Crystal record: CdAuP3 (C2/m)

This crystal was derived from Au2P3 (C2/m) by replacing 50% of the Au by Cd in an ordered pattern.

Method
PBEsol: plane-wave DFT (GPAW), gave the structure
SevenNet-l3i5: machine-learned potential, relaxed for itself

Computing times, on virtual CPUs of a shared server
Method | k-points | One run
PBEsol (GPAW) | 6×6×7 | 2.5 min on 8 CPUs
LAK (VASP) | 6×6×7 | not given
SevenNet-l3i5 | n/a | under 1 s on 1 CPU
One run is the wall time to compute the 10-atom cell from scratch, at fixed geometry with those k-points, plus any analysis of its bands, orbitals and charges, which differs between methods.

The density of states is a broadened average over interpolated bands, and can be 20% or more from the value at the Fermi level itself. The formation energy's elemental references include orthorhombic P.

Structure
data_CdAuP3
_symmetry_space_group_name_H-M 'C2/m'
_symmetry_Int_Tables_number 12
_cell_length_a 6.27
_cell_length_b 14.757
_cell_length_c 4.848
_cell_angle_alpha 90
_cell_angle_beta 118.01
_cell_angle_gamma 90
loop_
_atom_site_label
_atom_site_fract_x
_atom_site_fract_y
_atom_site_fract_z
P1 0.3194 0 0.4942
P2 0.1793 0.3837 0.2076
Cd1 0 0.1258 0
Au1 0.25 0.25 0.5

Properties
Property | PBEsol | SevenNet-l3i5
Formation energy (eV/atom) | −0.036 | −0.097
Volume per atom (Å³) | 19.80 | 20.60
Bulk modulus (GPa) | n/a | 63
Density of states within 0.4 eV of E_F (states/eV per atom) | 0.24 | n/a

It has no band gap in PBEsol.

Stability
At 0 K, SevenNet-l3i5 finds no imaginary vibration in a supercell of 80 atoms.